Relaxed structures: AgAlSe2

In AgAlSe2, a fraction x of the Se atoms was replaced by Te. Every composition used one cell of 8 atoms with 4 of these sites, and the atoms and the lattice relaxed.

AgAlSe2 (P-4m2), relaxed in optPBE-vdW (VASP):
{"group": "P-4m2", "cell": {"a": 3.986, "c": 6.429}, "sites": [["Ag", "1a", 0, 0, 0], ["Al", "1c", 0.5, 0.5, 0.5], ["Se", "2g", 0, 0.5, 0.7203]]}

AgAlSe2 (P-4m2), relaxed in LDA (GPAW):
{"group": "P-4m2", "cell": {"a": 3.923, "c": 6.069}, "sites": [["Ag", "1a", 0, 0, 0], ["Al", "1c", 0.5, 0.5, 0.5], ["Se", "2g", 0, 0.5, 0.7283]]}

AgAlSe2 (P-4m2), relaxed in B1WC (VASP):
{"group": "P-4m2", "cell": {"a": 3.923, "c": 6.216}, "sites": [["Ag", "1a", 0, 0, 0], ["Al", "1c", 0.5, 0.5, 0.5], ["Se", "2g", 0, 0.5, 0.7235]]}

Ag2Al2TeSe3 (Fmm2), relaxed in PBEsol (VASP):
{"group": "Fmm2", "cell": {"a": 7.96, "b": 8.183, "c": 12.488}, "sites": [["Ag", "8d", 0.2299, 0, 0.2438], ["Al", "8c", 0, 0.2417, 0.504], ["Se", "4a", 0, 0, 0.3934], ["Se", "8b", 0.25, 0.25, 0.1161], ["Te", "4a", 0, 0, 0.8787]]}

Ag2Al2TeSe3 (Fmm2), relaxed in r2SCAN (VASP):
{"group": "Fmm2", "cell": {"a": 7.952, "b": 8.168, "c": 12.785}, "sites": [["Ag", "8d", 0.2281, 0, 0.2443], ["Al", "8c", 0, 0.2419, 0.504], ["Se", "4a", 0, 0, 0.397], ["Se", "8b", 0.25, 0.25, 0.1128], ["Te", "4a", 0, 0, 0.8808]]}

AgAlTeSe (I212121), relaxed in HSE06 (VASP):
{"group": "I2_12_12_1", "cell": {"a": 5.803, "b": 5.849, "c": 13.001}, "sites": [["Ag", "4a", 0.2195, 0.5, 0.25], ["Al", "4b", 0.25, 0.0196, 0], ["Se", "4c", 0, 0.25, 0.1068], ["Te", "4c", 0, 0.25, 0.6187]]}

AgAlTeSe (I212121), relaxed in PBEsol (VASP):
{"group": "I2_12_12_1", "cell": {"a": 5.816, "b": 5.849, "c": 12.629}, "sites": [["Ag", "4a", 0.2179, 0.5, 0.25], ["Al", "4b", 0.25, 0.0193, 0], ["Se", "4c", 0, 0.25, 0.1109], ["Te", "4c", 0, 0.25, 0.6225]]}

AgAlTeSe (I212121), relaxed in r2SCAN (VASP):
{"group": "I2_12_12_1", "cell": {"a": 5.802, "b": 5.85, "c": 12.937}, "sites": [["Ag", "4a", 0.2157, 0.5, 0.25], ["Al", "4b", 0.25, 0.019, 0], ["Se", "4c", 0, 0.25, 0.107], ["Te", "4c", 0, 0.25, 0.6202]]}

AgAlTeSe (I212121), relaxed in optPBE-vdW (VASP):
{"group": "I2_12_12_1", "cell": {"a": 5.873, "b": 5.917, "c": 13.129}, "sites": [["Ag", "4a", 0.2176, 0.5, 0.25], ["Al", "4b", 0.25, 0.0187, 0], ["Se", "4c", 0, 0.25, 0.1072], ["Te", "4c", 0, 0.25, 0.62]]}

AgAlTeSe (I212121), relaxed in LDA (GPAW):
{"group": "I2_12_12_1", "cell": {"a": 5.777, "b": 5.808, "c": 12.389}, "sites": [["Ag", "4a", 0.2205, 0.5, 0.75], ["Al", "4b", 0.25, 0.0194, 0.5], ["Se", "4c", 0, 0.25, 0.6123], ["Te", "4c", 0, 0.25, 0.1231]]}

AgAlTeSe (I212121), relaxed in B1WC (VASP):
{"group": "I2_12_12_1", "cell": {"a": 5.778, "b": 5.815, "c": 12.696}, "sites": [["Ag", "4a", 0.2167, 0.5, 0.25], ["Al", "4b", 0.25, 0.0189, 0], ["Se", "4c", 0, 0.25, 0.1091], ["Te", "4c", 0, 0.25, 0.6213]]}

AgAlTe2 (P-4m2), relaxed in HSE06 (VASP):
{"group": "P-4m2", "cell": {"a": 4.314, "c": 6.605}, "sites": [["Ag", "1a", 0, 0, 0], ["Al", "1c", 0.5, 0.5, 0.5], ["Te", "2g", 0, 0.5, 0.7327]]}

AgAlTe2 (P-4m2), relaxed in PBEsol (VASP):
{"group": "P-4m2", "cell": {"a": 4.317, "c": 6.424}, "sites": [["Ag", "1a", 0, 0, 0], ["Al", "1c", 0.5, 0.5, 0.5], ["Te", "2g", 0, 0.5, 0.7403]]}

AgAlTe2 (P-4m2), relaxed in optPBE-vdW (VASP):
{"group": "P-4m2", "cell": {"a": 4.371, "c": 6.657}, "sites": [["Ag", "1a", 0, 0, 0], ["Al", "1c", 0.5, 0.5, 0.5], ["Te", "2g", 0, 0.5, 0.7348]]}

AgAlTe2 (P-4m2), relaxed in LDA (GPAW):
{"group": "P-4m2", "cell": {"a": 4.282, "c": 6.301}, "sites": [["Ag", "1a", 0, 0, 0], ["Al", "1c", 0.5, 0.5, 0.5], ["Te", "2g", 0, 0.5, 0.7425]]}
